Crystal record: Be4CdSe2Te3 (R3m)

Be4CdSe2Te3 was built from Hg4ZnSe2Te3 (R3m; itself made from Hg4ZnTe5 by substitution) by replacing Zn by Cd, then replacing Hg by Be.

Method
VASP relaxed the cell in r2SCAN, with PBE PAW potentials (Be, Se, Cd, Te), a 450 eV cutoff, Gaussian smearing of 0.02 eV. That geometry also served for the hybrid HSE06 (VASP). A copy was also relaxed with PBEsol (VASP).

Computing times, on virtual CPUs of a shared Intel Xeon server
Method | k-points | One run
r2SCAN (VASP) | 8×8×8 | 5 min on 2 CPUs
PBEsol (VASP) | 8×8×8 | 3.8 min on 1 CPU
HSE06 (VASP) | 4×4×4 | 5.2 min on 16 CPUs
One run is the wall time to compute the 10-atom cell from scratch, at fixed geometry with those k-points, plus any analysis of its bands, orbitals and charges, which differs between methods. Semilocal runs correct the energies, forces and stresses of HSE06 (VASP) for a coarse k-mesh, and a single run's time leaves them out.

Spin-orbit coupling is left out of the properties listed below, though the crystal holds Te. The HSE06 k-mesh is coarse, which can put its gap about 0.1 eV off.

Properties
Property | Method and value
Band gap (eV) | r2SCAN gives 2.35, HSE06 gives 2.77, PBEsol gives 1.87
Formation energy (eV/atom) | r2SCAN gives −0.580, PBEsol gives −0.446
Volume per atom (Å³) | r2SCAN gives 22.71, PBEsol gives 22.15
Harmonic-mean hole mass (m_e) | r2SCAN gives 0.34, HSE06 gives 0.34, PBEsol gives 0.31

In r2SCAN the valence edge is mainly Te p.

Stability
At 0 K, the machine-learned potential PET-OMat-S finds no imaginary vibration in a supercell of 40 atoms.

Structure
The crystal is trigonal (R3m). Its primitive cell in JSON:
{"lattice_angstrom": [[0.0, -3.4584, -1.9967], [0.0, 3.4584, -1.9967], [16.4419, 1.1528, 1.9967]], "species": ["Cd", "Se", "Se", "Te", "Te", "Te", "Be", "Be", "Be", "Be"], "fractional": [[0.8059, 0.403, 0.2089], [0.3034, 0.1517, 0.4551], [0.5206, 0.7603, 0.2809], [0.8936, 0.9468, 0.8404], [0.0945, 0.5473, 0.6418], [0.6926, 0.3463, 0.0389], [0.9925, 0.9963, 0.9888], [0.1933, 0.5966, 0.7899], [0.3935, 0.1968, 0.5903], [0.61, 0.805, 0.415]]}